Relaxed structures from a DFT study of Sn on C's site in C (Fd-3m)

They can include metastable forms and reference structures, such as a clean host or a free molecule. Learned potentials proposed many of the starting structures, and made any amorphous part.

A periodic cell (C127Sn), relaxed in r2SCAN:
128
Lattice="7.1195 -7.1195 0 7.1195 0 7.1195 0 -7.1195 7.1195" pbc="T T T"
C 4.865 -3.974 1.328
C 3.147 -2.256 1.329
C 6.485 -5.597 1.522
C 1.527 -0.637 1.526
C 3.993 -4.892 2.226
C 2.228 -3.127 2.227
C 7.59 -8.506 2.274
C 5.732 -6.65 2.274
C 6.677 -7.563 3.125
C 4.865 -5.79 3.144
C 8.454 -5.787 3.125
C 3.115 -4.007 3.111
C 6.68 -3.974 3.144
C 1.332 -2.256 3.144
C 4.898 -2.224 3.111
C 3.147 -0.442 3.144
C 7.568 -10.235 4.002
C 5.784 -8.455 4.006
C 9.347 -8.458 4.014
C 4.004 -6.672 4.002
C 7.564 -6.675 4.011
C 2.228 -4.891 3.991
C 5.78 -4.892 4.014
C 4.004 -3.115 4.003
C 6.676 -9.344 4.893
C 4.897 -7.564 4.893
C 8.456 -7.565 4.898
C 3.147 -5.789 4.861
C 6.675 -5.784 4.898
C 10.235 -5.785 4.893
C 1.332 -3.974 4.861
C 4.898 -4.007 4.894
C 8.456 -4.006 4.893
C 6.68 -2.256 4.861
C 3.115 -2.224 4.894
C 4.865 -0.44 4.861
C 7.59 -11.963 5.731
C 2.276 -6.647 5.73
C 5.784 -10.231 5.782
C 9.347 -10.223 5.779
C 4.007 -8.454 5.782
C 7.563 -8.453 5.784
C 11.112 -8.458 5.779
C 5.786 -6.675 5.784
C 9.342 -6.674 5.784
C 4.016 -4.891 5.779
C 7.564 -4.897 5.784
C 5.78 -3.126 5.779
C 1.526 -5.593 6.479
C 6.485 -0.633 6.484
C 6.677 -11.113 6.674
C 4.897 -9.344 6.672
C 8.456 -9.34 6.672
C 3.128 -7.563 6.674
C 6.676 -7.564 6.673
C 10.23 -7.565 6.672
C 4.901 -5.785 6.672
C 8.455 -5.785 6.673
C 12.003 -5.786 6.674
C 3.147 -3.974 6.676
C 6.675 -4.01 6.672
C 10.234 -4.006 6.673
C 4.865 -2.256 6.677
C 8.454 -2.237 6.674
C 9.396 -11.962 7.535
C 12.851 -8.506 7.537
Sn 7.569 -13.794 7.563
C 5.732 -11.963 7.587
C 4.004 -10.235 7.565
C 7.564 -10.226 7.562
C 11.124 -10.234 7.559
C 2.277 -8.508 7.59
C 5.786 -8.453 7.561
C 9.342 -8.453 7.563
C 4.013 -6.675 7.562
C 7.564 -6.675 7.562
C 11.116 -6.675 7.562
C 5.786 -4.897 7.563
C 9.342 -4.897 7.561
C 7.564 -3.123 7.562
C 8.454 -11.112 8.45
C 6.675 -9.34 8.453
C 10.234 -9.344 8.451
C 4.901 -7.565 8.453
C 8.455 -7.564 8.451
C 12.003 -7.563 8.451
C 3.128 -5.787 8.45
C 6.676 -5.785 8.451
C 10.23 -5.784 8.453
C 4.897 -4.006 8.452
C 8.456 -4.01 8.453
C 6.677 -2.237 8.451
C 11.127 -12.015 9.342
C 5.78 -10.223 9.345
C 9.344 -10.231 9.342
C 12.904 -10.238 9.342
C 4.016 -8.458 9.346
C 7.564 -8.453 9.34
C 11.12 -8.455 9.342
C 5.786 -6.674 9.34
C 9.342 -6.675 9.34
C 7.563 -4.896 9.34
C 9.396 -13.822 9.395
C 7.537 -11.962 9.395
C 10.235 -11.125 10.231
C 8.456 -9.343 10.231
C 12.016 -9.344 10.231
C 6.675 -7.565 10.227
C 10.235 -7.564 10.231
C 4.897 -5.785 10.231
C 8.456 -5.784 10.227
C 6.676 -4.006 10.231
C 11.124 -13.797 11.122
C 9.344 -12.015 11.125
C 12.904 -12.014 11.119
C 7.562 -10.234 11.122
C 11.123 -10.235 11.122
C 5.78 -8.458 11.111
C 9.344 -8.454 11.119
C 7.564 -6.675 11.114
C 12.016 -11.125 12.012
C 10.235 -9.344 12.012
C 8.454 -7.563 11.999
C 6.677 -5.786 12
C 7.538 -8.507 12.849
C 12.852 -13.819 12.85
C 11.12 -12.014 12.902
C 9.344 -10.238 12.902

A periodic cell (C127Sn, charge +2, atomic moments summing to 1.7 μB), relaxed in r2SCAN:
128
Lattice="7.1195 -7.1195 0 7.1195 0 7.1195 0 -7.1195 7.1195" pbc="T T T"
C 4.863 -3.972 1.34
C 3.146 -2.257 1.34
C 6.468 -5.583 1.536
C 1.518 -0.652 1.543
C 3.996 -4.893 2.225
C 2.229 -3.129 2.227
C 7.585 -8.513 2.281
C 5.744 -6.664 2.269
C 6.678 -7.567 3.133
C 4.863 -5.779 3.146
C 8.454 -5.789 3.132
C 3.115 -4.006 3.112
C 6.666 -3.973 3.145
C 4.896 -2.224 3.111
C 3.147 -0.451 3.147
C 1.337 -2.262 3.15
C 7.565 -10.234 4.002
C 5.783 -8.457 4.008
C 9.348 -8.459 4.016
C 4.006 -6.677 4.001
C 7.564 -6.676 4.015
C 2.229 -4.891 3.989
C 5.783 -4.893 4.015
C 4.007 -3.115 4.003
C 6.675 -9.343 4.894
C 4.896 -7.564 4.895
C 8.456 -7.566 4.901
C 3.146 -5.779 4.858
C 6.675 -5.785 4.901
C 10.233 -5.786 4.895
C 1.336 -3.968 4.855
C 4.896 -4.006 4.894
C 8.455 -4.008 4.895
C 6.666 -2.257 4.86
C 3.115 -2.224 4.894
C 4.864 -0.451 4.859
C 7.585 -11.956 5.724
C 2.272 -6.654 5.73
C 5.783 -10.229 5.78
C 9.348 -10.221 5.778
C 4.007 -8.455 5.782
C 7.564 -8.453 5.785
C 11.116 -8.457 5.78
C 5.786 -6.676 5.785
C 9.344 -6.674 5.785
C 4.017 -4.891 5.779
C 7.566 -4.897 5.785
C 5.783 -3.127 5.78
C 1.518 -5.578 6.462
C 6.468 -0.647 6.468
C 6.678 -11.105 6.669
C 4.896 -9.342 6.672
C 8.456 -9.337 6.671
C 3.127 -7.562 6.675
C 6.675 -7.564 6.674
C 10.229 -7.565 6.672
C 4.9 -5.785 6.672
C 8.454 -5.786 6.674
C 11.998 -5.786 6.673
C 3.145 -3.973 6.666
C 6.675 -4.013 6.673
C 10.233 -4.007 6.673
C 4.863 -2.258 6.665
C 8.454 -2.243 6.676
C 9.391 -11.964 7.544
Sn 7.574 -13.794 7.563
C 5.744 -11.97 7.571
C 4.006 -10.236 7.558
C 7.564 -10.223 7.561
C 11.126 -10.233 7.566
C 2.272 -8.505 7.581
C 5.786 -8.452 7.561
C 9.343 -8.452 7.563
C 12.863 -8.499 7.553
C 4.013 -6.675 7.562
C 7.565 -6.675 7.562
C 11.117 -6.675 7.562
C 5.786 -4.897 7.563
C 9.344 -4.897 7.562
C 7.564 -3.127 7.563
C 8.454 -11.107 8.448
C 3.127 -5.788 8.45
C 6.675 -9.337 8.451
C 10.233 -9.342 8.451
C 4.9 -7.565 8.452
C 8.454 -7.563 8.45
C 11.998 -7.563 8.451
C 6.675 -5.786 8.451
C 10.229 -5.784 8.452
C 4.896 -4.008 8.452
C 8.456 -4.013 8.453
C 6.678 -2.244 8.455
C 11.126 -12.014 9.343
C 5.783 -10.222 9.344
C 9.346 -10.23 9.343
C 12.902 -10.24 9.345
C 4.018 -8.458 9.346
C 7.565 -8.452 9.339
C 11.121 -8.457 9.344
C 5.786 -6.674 9.339
C 9.344 -6.675 9.339
C 7.564 -4.897 9.339
C 9.392 -13.815 9.394
C 7.556 -11.97 9.388
C 10.233 -11.125 10.231
C 8.455 -9.342 10.229
C 12.014 -9.345 10.232
C 6.675 -7.564 10.223
C 10.233 -7.564 10.229
C 4.896 -5.785 10.229
C 8.456 -5.783 10.223
C 6.675 -4.007 10.23
C 11.126 -13.792 11.123
C 9.346 -12.014 11.127
C 12.902 -12.012 11.116
C 7.573 -10.234 11.122
C 11.123 -10.235 11.122
C 5.783 -8.457 11.109
C 9.346 -8.455 11.117
C 7.564 -6.673 11.11
C 12.014 -11.124 12.011
C 10.233 -9.344 12.012
C 8.454 -7.561 11.993
C 6.678 -5.782 11.991
C 12.863 -13.805 12.856
C 11.121 -12.012 12.9
C 9.346 -10.239 12.901
C 7.555 -8.499 12.856

A periodic cell (C127Sn, charge +4), relaxed in r2SCAN:
128
Lattice="7.1195 -7.1195 0 7.1195 0 7.1195 0 -7.1195 7.1195" pbc="T T T"
C 4.86 -3.968 1.353
C 3.142 -2.259 1.35
C 6.467 -5.573 1.547
C 1.517 -0.663 1.556
C 4.001 -4.893 2.226
C 2.23 -3.129 2.228
C 7.583 -8.513 2.284
C 5.756 -6.669 2.265
C 6.676 -7.567 3.141
C 8.45 -5.786 3.14
C 3.112 -4.005 3.114
C 4.891 -2.223 3.113
C 4.861 -5.768 3.151
C 6.654 -3.968 3.152
C 1.338 -2.266 3.157
C 3.144 -0.457 3.152
C 7.563 -10.234 4.005
C 5.784 -8.457 4.012
C 9.35 -8.458 4.02
C 4.01 -6.682 4.003
C 7.566 -6.675 4.019
C 2.231 -4.891 3.99
C 5.786 -4.891 4.018
C 4.011 -3.115 4.005
C 6.671 -9.342 4.898
C 4.893 -7.564 4.899
C 8.453 -7.566 4.906
C 3.143 -5.772 4.857
C 6.671 -5.785 4.906
C 10.232 -5.785 4.899
C 1.338 -3.964 4.853
C 4.891 -4.006 4.896
C 8.453 -4.008 4.899
C 6.654 -2.261 4.857
C 3.113 -2.225 4.895
C 4.861 -0.461 4.858
C 7.583 -11.956 5.726
C 2.267 -6.66 5.735
C 5.784 -10.228 5.781
C 9.35 -10.22 5.782
C 4.007 -8.455 5.783
C 7.566 -8.451 5.788
C 11.12 -8.456 5.783
C 5.787 -6.675 5.788
C 9.347 -6.674 5.788
C 4.018 -4.891 5.782
C 7.567 -4.897 5.788
C 5.786 -3.128 5.781
C 1.517 -5.566 6.453
C 6.467 -0.655 6.461
C 6.676 -11.099 6.672
C 4.893 -9.34 6.674
C 8.453 -9.334 6.674
C 3.123 -7.561 6.677
C 6.671 -7.563 6.676
C 10.227 -7.564 6.675
C 4.895 -5.785 6.675
C 8.451 -5.787 6.677
C 11.997 -5.786 6.676
C 3.142 -3.971 6.66
C 6.672 -4.015 6.676
C 10.231 -4.008 6.675
C 4.861 -2.261 6.656
C 8.45 -2.247 6.676
Sn 7.578 -13.793 7.565
C 5.757 -11.976 7.568
C 9.385 -11.967 7.555
C 4.01 -10.236 7.555
C 7.566 -10.22 7.564
C 11.129 -10.232 7.575
C 2.266 -8.502 7.575
C 5.787 -8.451 7.564
C 9.347 -8.451 7.565
C 12.877 -8.492 7.561
C 4.013 -6.674 7.565
C 7.567 -6.674 7.564
C 11.122 -6.674 7.564
C 5.787 -4.898 7.565
C 9.347 -4.897 7.564
C 7.566 -3.128 7.565
C 8.449 -11.101 8.453
C 6.672 -9.334 8.453
C 10.231 -9.34 8.454
C 4.895 -7.564 8.454
C 8.451 -7.562 8.452
C 11.997 -7.562 8.452
C 3.123 -5.789 8.452
C 6.671 -5.786 8.453
C 10.227 -5.785 8.454
C 4.893 -4.009 8.455
C 8.453 -4.014 8.455
C 6.676 -2.249 8.458
C 11.127 -12.013 9.346
C 5.786 -10.221 9.347
C 9.349 -10.228 9.347
C 12.903 -10.24 9.348
C 4.018 -8.457 9.348
C 7.567 -8.451 9.341
C 11.125 -8.456 9.347
C 5.787 -6.673 9.341
C 9.347 -6.675 9.341
C 7.566 -4.897 9.341
C 9.387 -13.808 9.394
C 7.561 -11.968 9.391
C 10.23 -11.124 10.234
C 8.452 -9.34 10.23
C 12.012 -9.345 10.235
C 6.671 -7.563 10.223
C 10.232 -7.564 10.23
C 4.893 -5.785 10.23
C 8.453 -5.783 10.223
C 6.671 -4.007 10.231
C 11.129 -13.787 11.126
C 9.349 -12.012 11.13
C 12.903 -12.01 11.117
C 7.58 -10.234 11.124
C 11.125 -10.234 11.124
C 5.786 -8.457 11.111
C 9.349 -8.456 11.118
C 7.566 -6.673 11.11
C 12.011 -11.123 12.013
C 10.23 -9.344 12.014
C 8.45 -7.562 11.989
C 6.676 -5.782 11.988
C 12.875 -13.799 12.864
C 11.125 -12.012 12.901
C 9.349 -10.24 12.902
C 7.561 -8.499 12.858

A periodic cell (C127Sn, charge +1, atomic moments summing to 0.8 μB), relaxed in r2SCAN:
128
Lattice="7.1195 -7.1195 0 7.1195 0 7.1195 0 -7.1195 7.1195" pbc="T T T"
C 4.858 -3.971 1.332
C 3.146 -2.255 1.332
C 6.46 -5.594 1.523
C 1.521 -0.638 1.528
C 3.992 -4.89 2.225
C 2.228 -3.126 2.226
C 7.59 -8.508 2.277
C 5.733 -6.656 2.271
C 6.676 -7.564 3.126
C 4.859 -5.784 3.145
C 8.456 -5.79 3.125
C 3.111 -4.005 3.111
C 6.666 -3.977 3.139
C 1.331 -2.256 3.145
C 4.894 -2.223 3.111
C 3.147 -0.443 3.143
C 7.567 -10.233 4.002
C 5.783 -8.454 4.005
C 9.347 -8.458 4.014
C 4.004 -6.673 4
C 7.564 -6.675 4.011
C 2.228 -4.889 3.99
C 5.781 -4.893 4.013
C 4.005 -3.114 4.002
C 6.675 -9.342 4.893
C 4.896 -7.563 4.893
C 8.454 -7.565 4.897
C 3.146 -5.784 4.86
C 6.674 -5.784 4.897
C 10.231 -5.784 4.892
C 1.33 -3.971 4.859
C 4.894 -4.005 4.893
C 8.454 -4.005 4.893
C 6.666 -2.25 4.865
C 3.111 -2.223 4.893
C 4.859 -0.444 4.859
C 7.589 -11.959 5.726
C 2.281 -6.647 5.727
C 5.783 -10.23 5.78
C 9.347 -10.222 5.777
C 4.008 -8.454 5.781
C 7.563 -8.452 5.783
C 11.111 -8.457 5.778
C 5.786 -6.675 5.783
C 9.341 -6.673 5.783
C 4.018 -4.89 5.778
C 7.564 -4.895 5.784
C 5.781 -3.125 5.781
C 1.521 -5.589 6.475
C 6.46 -0.633 6.481
C 6.676 -11.11 6.671
C 4.896 -9.342 6.672
C 8.454 -9.338 6.67
C 3.129 -7.561 6.674
C 6.675 -7.563 6.672
C 10.225 -7.564 6.671
C 4.901 -5.783 6.671
C 8.453 -5.784 6.672
C 11.993 -5.784 6.672
C 3.146 -3.973 6.672
C 6.674 -4.009 6.672
C 10.231 -4.004 6.672
C 4.858 -2.257 6.671
C 8.455 -2.236 6.678
C 9.4 -11.96 7.535
C 12.852 -8.502 7.544
Sn 7.577 -13.793 7.562
C 5.733 -11.965 7.579
C 4.004 -10.235 7.562
C 7.563 -10.225 7.56
C 11.124 -10.232 7.561
C 2.281 -8.507 7.588
C 5.786 -8.452 7.561
C 9.341 -8.452 7.562
C 4.015 -6.674 7.561
C 7.563 -6.674 7.561
C 11.112 -6.673 7.561
C 5.786 -4.895 7.562
C 9.341 -4.895 7.561
C 7.564 -3.122 7.563
C 8.455 -11.111 8.445
C 3.129 -5.786 8.45
C 6.674 -9.338 8.451
C 10.231 -9.343 8.451
C 4.901 -7.564 8.452
C 8.452 -7.563 8.451
C 11.994 -7.563 8.451
C 6.675 -5.784 8.451
C 10.225 -5.783 8.452
C 4.896 -4.005 8.451
C 8.454 -4.009 8.453
C 6.677 -2.238 8.452
C 11.128 -12.013 9.342
C 5.781 -10.223 9.342
C 9.344 -10.231 9.341
C 12.902 -10.237 9.342
C 4.018 -8.457 9.345
C 7.564 -8.452 9.339
C 11.117 -8.455 9.343
C 5.786 -6.673 9.34
C 9.341 -6.674 9.34
C 7.563 -4.895 9.34
C 9.401 -13.82 9.396
C 7.555 -11.975 9.38
C 10.233 -11.124 10.23
C 8.454 -9.342 10.229
C 12.013 -9.343 10.231
C 6.674 -7.563 10.226
C 10.231 -7.563 10.23
C 4.896 -5.784 10.23
C 8.454 -5.782 10.226
C 6.675 -4.005 10.23
C 11.124 -13.794 11.122
C 9.344 -12.013 11.124
C 12.902 -12.012 11.117
C 7.57 -10.233 11.121
C 11.123 -10.233 11.121
C 5.781 -8.454 11.11
C 9.344 -8.453 11.118
C 7.563 -6.672 11.112
C 12.013 -11.123 12.011
C 10.233 -9.342 12.012
C 8.455 -7.557 11.998
C 6.676 -5.783 11.997
C 12.853 -13.811 12.852
C 11.117 -12.012 12.899
C 9.344 -10.236 12.901
C 7.555 -8.491 12.863

A periodic cell (C127Sn, charge +3, atomic moments summing to 0.8 μB), relaxed in r2SCAN:
128
Lattice="7.1195 -7.1195 0 7.1195 0 7.1195 0 -7.1195 7.1195" pbc="T T T"
C 4.856 -3.968 1.343
C 3.141 -2.256 1.34
C 6.46 -5.581 1.536
C 1.516 -0.651 1.543
C 3.997 -4.89 2.225
C 2.229 -3.127 2.226
C 7.586 -8.511 2.28
C 5.748 -6.662 2.266
C 6.675 -7.565 3.133
C 4.857 -5.774 3.147
C 8.452 -5.787 3.132
C 3.108 -4.004 3.111
C 6.654 -3.973 3.143
C 1.332 -2.261 3.15
C 4.889 -2.223 3.111
C 3.143 -0.45 3.146
C 7.565 -10.233 4.002
C 5.784 -8.456 4.007
C 9.349 -8.458 4.015
C 4.008 -6.677 4
C 7.565 -6.675 4.014
C 2.229 -4.889 3.989
C 5.784 -4.892 4.014
C 4.008 -3.114 4.002
C 6.671 -9.341 4.894
C 4.893 -7.563 4.894
C 8.452 -7.565 4.901
C 3.142 -5.777 4.858
C 6.672 -5.784 4.9
C 10.23 -5.784 4.895
C 1.331 -3.967 4.854
C 4.889 -4.005 4.893
C 8.452 -4.006 4.895
C 6.654 -2.255 4.86
C 3.108 -2.224 4.892
C 4.857 -0.454 4.856
C 7.586 -11.955 5.724
C 2.275 -6.654 5.73
C 5.784 -10.228 5.779
C 9.349 -10.22 5.778
C 4.009 -8.454 5.781
C 7.565 -8.451 5.784
C 11.116 -8.457 5.779
C 5.787 -6.674 5.784
C 9.344 -6.673 5.784
C 4.018 -4.89 5.778
C 7.566 -4.896 5.784
C 5.784 -3.126 5.78
C 1.516 -5.576 6.461
C 6.46 -0.647 6.466
C 6.675 -11.103 6.67
C 4.893 -9.341 6.672
C 8.452 -9.336 6.671
C 3.125 -7.561 6.674
C 6.671 -7.562 6.673
C 10.224 -7.564 6.671
C 4.897 -5.783 6.671
C 8.45 -5.785 6.673
C 11.993 -5.785 6.673
C 3.141 -3.972 6.664
C 6.672 -4.011 6.672
C 10.23 -4.006 6.672
C 4.856 -2.259 6.66
C 8.452 -2.242 6.675
C 9.394 -11.962 7.545
Sn 7.579 -13.792 7.562
C 5.748 -11.97 7.571
C 4.008 -10.235 7.556
C 7.565 -10.222 7.56
C 11.127 -10.231 7.567
C 2.274 -8.504 7.578
C 5.787 -8.451 7.561
C 9.345 -8.451 7.562
C 12.867 -8.496 7.551
C 4.015 -6.674 7.562
C 7.566 -6.674 7.561
C 11.118 -6.674 7.561
C 5.787 -4.896 7.562
C 9.344 -4.896 7.561
C 7.566 -3.125 7.562
C 8.452 -11.105 8.448
C 8.45 -7.562 8.45
C 11.993 -7.562 8.45
C 3.125 -5.787 8.45
C 6.671 -5.785 8.45
C 6.672 -9.336 8.451
C 10.23 -9.341 8.451
C 4.897 -7.564 8.452
C 10.224 -5.783 8.451
C 4.893 -4.006 8.451
C 8.452 -4.011 8.452
C 6.675 -2.244 8.453
C 11.128 -12.013 9.342
C 5.784 -10.221 9.343
C 9.348 -10.229 9.343
C 12.903 -10.238 9.344
C 4.018 -8.457 9.345
C 7.566 -8.451 9.338
C 11.122 -8.455 9.343
C 5.787 -6.673 9.339
C 9.345 -6.674 9.339
C 7.565 -4.896 9.339
C 9.395 -13.812 9.394
C 7.564 -11.975 9.381
C 10.231 -11.124 10.231
C 8.452 -9.341 10.228
C 12.011 -9.344 10.232
C 6.672 -7.564 10.222
C 10.23 -7.563 10.228
C 4.893 -5.784 10.228
C 8.452 -5.783 10.222
C 6.671 -4.006 10.229
C 11.127 -13.789 11.123
C 9.348 -12.012 11.126
C 12.903 -12.011 11.116
C 7.579 -10.233 11.121
C 11.125 -10.233 11.121
C 5.784 -8.455 11.109
C 9.348 -8.454 11.116
C 7.566 -6.672 11.109
C 12.011 -11.123 12.011
C 10.231 -9.343 12.011
C 8.452 -7.56 11.992
C 6.675 -5.782 11.99
C 12.867 -13.804 12.857
C 11.122 -12.011 12.899
C 9.348 -10.238 12.899
C 7.564 -8.492 12.861

A periodic cell (C279Sn), relaxed in r2SCAN:
280
Lattice="0 -7.1195 10.6792 -7.1195 -10.6792 0 10.6792 0 -7.1195" pbc="T T T"
Sn 4.002 -10.235 -6.673
C 9.285 -1.395 -6.702
C 4.893 -7.547 -5.785
C 6.677 -5.779 -5.785
C 8.45 -4.009 -5.784
C 8.438 -0.445 -5.786
C 2.917 -9.148 -5.589
C 5.784 -6.668 -4.894
C 7.564 -4.894 -4.893
C 5.781 -3.115 -4.894
C 9.344 -3.12 -4.893
C 7.559 -1.337 -4.894
C 2.165 -10.207 -4.835
C 3.976 -8.394 -4.836
C 3.114 -11.123 -3.989
C 1.289 -9.343 -3.959
C 4.892 -9.343 -3.99
C 6.672 -7.564 -4.006
C 3.113 -7.518 -3.96
C 4.893 -5.776 -4
C 6.675 -4.002 -4.005
C 4.893 -2.225 -4.004
C 8.455 -2.224 -4.005
C 6.67 -0.445 -4.001
C 2.223 -12.015 -3.11
C 0.421 -10.231 -3.09
C 4.003 -10.232 -3.106
C 5.783 -8.452 -3.112
C 2.214 -8.443 -3.095
C 0.444 -6.671 -3.112
C 7.562 -6.675 -3.116
C 3.999 -6.649 -3.092
C 2.225 -4.89 -3.11
C 5.785 -4.89 -3.115
C 4.005 -3.113 -3.113
C 7.565 -3.114 -3.116
C 5.785 -1.337 -3.114
C 3.114 -12.908 -2.221
C -2.219 -11.124 -2.227
C 1.329 -11.123 -2.218
C 4.896 -11.123 -2.221
C -0.456 -9.343 -2.211
C 3.109 -9.34 -2.217
C 1.33 -7.558 -2.213
C 4.888 -7.558 -2.223
C -0.443 -5.783 -2.224
C 3.115 -5.771 -2.21
C 6.672 -5.783 -2.228
C 1.336 -4.007 -2.226
C 4.896 -4.002 -2.222
C 8.454 -4.004 -2.227
C 3.115 -2.224 -2.223
C 6.677 -2.225 -2.225
C 2.223 -13.795 -1.335
C 0.445 -12.015 -1.331
C 4.004 -12.008 -1.339
C -1.338 -10.233 -1.328
C 2.221 -10.232 -1.331
C 5.784 -10.232 -1.334
C 0.441 -8.451 -1.327
C 4.001 -8.452 -1.332
C 7.559 -8.455 -1.34
C -3.096 -8.444 -1.342
C -1.329 -6.669 -1.334
C 2.223 -6.669 -1.327
C 5.777 -6.674 -1.341
C 0.447 -4.896 -1.334
C 4.005 -4.889 -1.327
C 7.564 -4.895 -1.34
C 2.228 -3.118 -1.333
C 5.789 -3.115 -1.335
C 4.011 -1.336 -1.334
C 3.115 -14.681 -0.451
C 4.894 -12.892 -0.458
C 6.66 -7.564 -0.459
C 8.45 -5.786 -0.454
C 1.334 -12.905 -0.443
C -3.988 -11.123 -0.443
C -0.444 -11.124 -0.442
C 3.112 -11.122 -0.446
C -2.22 -9.34 -0.442
C 1.333 -9.342 -0.441
C 4.89 -9.344 -0.446
C -0.444 -7.561 -0.441
C 3.112 -7.562 -0.442
C -3.96 -7.518 -0.445
C -2.212 -5.772 -0.445
C 1.335 -5.783 -0.44
C 4.894 -5.785 -0.444
C -0.443 -4.008 -0.446
C 3.121 -4.007 -0.439
C 6.677 -4.007 -0.446
C 1.336 -2.239 -0.442
C 4.903 -2.229 -0.444
C 0.447 -13.796 0.445
C 4.007 -13.77 0.42
C -1.33 -12.016 0.447
C 2.223 -12.011 0.444
C 5.784 -12.008 0.44
C -3.105 -10.234 0.448
C 0.445 -10.233 0.447
C 4.001 -10.233 0.444
C -1.332 -8.451 0.449
C 2.224 -8.453 0.447
C 5.777 -8.457 0.439
C -4.836 -8.394 0.418
C 0.446 -6.673 0.449
C 4.004 -6.676 0.446
C 7.542 -6.681 0.419
C -3.091 -6.65 0.443
C -1.329 -4.891 0.446
C 2.228 -4.897 0.449
C 5.79 -4.902 0.445
C 9.343 -4.895 0.439
C 0.448 -3.124 0.447
C 4.031 -3.137 0.451
C 2.286 -1.394 0.474
C 1.336 -14.686 1.334
C -3.958 -12.949 1.337
C -0.441 -12.906 1.336
C 3.113 -12.898 1.329
C -2.216 -11.126 1.339
C 1.334 -11.121 1.334
C 4.89 -11.123 1.331
C -3.989 -9.344 1.336
C -0.443 -9.342 1.337
C 3.113 -9.344 1.335
C 6.663 -9.349 1.328
C -2.219 -7.558 1.337
C 1.336 -7.564 1.337
C 4.891 -7.567 1.333
C 8.409 -7.567 1.288
C -0.442 -5.784 1.338
C 3.117 -5.788 1.337
C 6.672 -5.791 1.329
C 10.235 -5.787 1.318
C 1.34 -4.012 1.341
C 4.908 -4.019 1.335
C -0.444 -2.241 1.335
C -5.587 -11.321 1.533
C 4.032 -15.515 2.164
C -1.33 -13.799 2.225
C 2.223 -13.789 2.222
C -3.094 -12.023 2.235
C 0.446 -12.011 2.224
C 4.001 -12.011 2.221
C -1.33 -10.232 2.227
C 2.224 -10.233 2.224
C 5.777 -10.238 2.221
C -3.11 -8.452 2.227
C 0.446 -8.454 2.226
C 4.003 -8.456 2.224
C 7.544 -8.466 2.214
C -1.331 -6.674 2.227
C 2.226 -6.677 2.226
C 5.782 -6.679 2.222
C 9.286 -6.704 2.164
C 0.447 -4.899 2.229
C 4.01 -4.903 2.227
C 7.561 -4.897 2.222
C 2.236 -3.135 2.236
C -6.647 -12.074 2.286
C -4.835 -10.26 2.285
C 1.32 -16.467 3.113
C -0.447 -14.683 3.114
C 3.114 -14.668 3.114
C -2.215 -12.908 3.118
C 1.33 -12.898 3.113
C 4.892 -12.899 3.111
C -0.443 -11.122 3.115
C 3.113 -11.122 3.113
C 6.66 -11.136 3.113
C 8.409 -9.39 3.114
C -2.218 -9.343 3.12
C 1.335 -9.344 3.114
C 4.891 -9.347 3.113
C -0.442 -7.564 3.116
C 3.115 -7.566 3.114
C 6.667 -7.57 3.11
C -2.226 -5.786 3.115
C 1.337 -5.788 3.117
C 4.896 -5.79 3.114
C -0.444 -4.012 3.12
C 3.121 -4.016 3.12
C -5.783 -12.95 3.161
C -3.96 -11.124 3.16
C -1.336 -15.575 4.003
C 2.165 -15.515 4.03
C -3.11 -13.797 4.006
C 0.423 -13.773 4.006
C 4.002 -13.784 4.004
C -4.885 -12.023 4.023
C -1.335 -12.009 4.008
C 2.222 -12.01 4.003
C 5.778 -12.017 4.003
C 7.54 -10.258 4.001
C -3.093 -10.236 4.027
C 0.446 -10.233 4.004
C 4.003 -10.235 4.003
C -1.332 -8.453 4.004
C 2.226 -8.456 4.004
C 5.781 -8.459 4.003
C 0.447 -6.677 4.005
C 4.006 -6.679 4.004
C 7.555 -6.677 4.002
C -1.336 -4.899 4.005
C 2.229 -4.903 4.009
C 0.449 -3.14 4.029
C -0.448 -16.462 4.893
C -2.223 -14.685 4.893
C 1.291 -14.64 4.894
C -3.999 -12.908 4.901
C -0.455 -12.894 4.892
C 3.11 -12.895 4.897
C -2.215 -11.121 4.905
C 1.334 -11.122 4.893
C 4.891 -11.124 4.895
C -4.003 -9.343 4.897
C -0.443 -9.345 4.893
C 3.115 -9.345 4.892
C 6.667 -9.35 4.894
C -2.227 -7.565 4.891
C 1.337 -7.566 4.893
C 4.896 -7.567 4.892
C -0.445 -5.788 4.894
C 3.118 -5.789 4.894
C 1.337 -4.019 4.906
C -3.109 -15.575 5.779
C 0.427 -15.565 5.793
C -4.891 -13.795 5.784
C -1.339 -13.791 5.785
C 2.215 -13.774 5.793
C -3.112 -12.014 5.789
C 0.442 -12.015 5.779
C 4.003 -12.009 5.787
C -1.33 -10.238 5.785
C 2.226 -10.234 5.782
C 0.447 -8.457 5.78
C 4.006 -8.457 5.781
C -1.337 -6.677 5.779
C 2.229 -6.678 5.781
C 5.789 -6.675 5.779
C 0.446 -4.902 5.787
C -2.212 -16.464 6.662
C -3.999 -14.682 6.667
C -0.452 -14.678 6.678
C -2.225 -12.905 6.675
C 1.332 -12.895 6.678
C -4.005 -11.122 6.673
C -0.442 -11.135 6.665
C 3.114 -11.12 6.677
C -2.229 -9.348 6.665
C 1.336 -9.349 6.668
C -0.447 -7.569 6.665
C 3.121 -7.566 6.668
C 1.339 -5.787 6.67
C -3.09 -17.351 7.541
C -4.884 -15.567 7.546
C 0.444 -10.256 7.543
C -1.343 -8.464 7.544
C -1.334 -15.57 7.565
C -3.113 -13.793 7.563
C -1.335 -12.019 7.561
C -3.117 -10.235 7.56
C 2.228 -8.456 7.56
C 0.446 -6.678 7.554
C -3.959 -16.464 8.41
C -5.785 -14.639 8.408
C -4.003 -12.896 8.449
C -2.228 -11.131 8.449
C -0.445 -9.389 8.41
C 1.335 -7.565 8.439
C -2.217 -14.678 8.453
C -4.834 -17.327 9.286
C -4.887 -13.775 9.334
C -3.115 -12.014 9.341
C -1.343 -10.253 9.335
C 0.419 -8.514 9.286
C -5.587 -16.266 10.036
C -0.642 -7.762 10.038
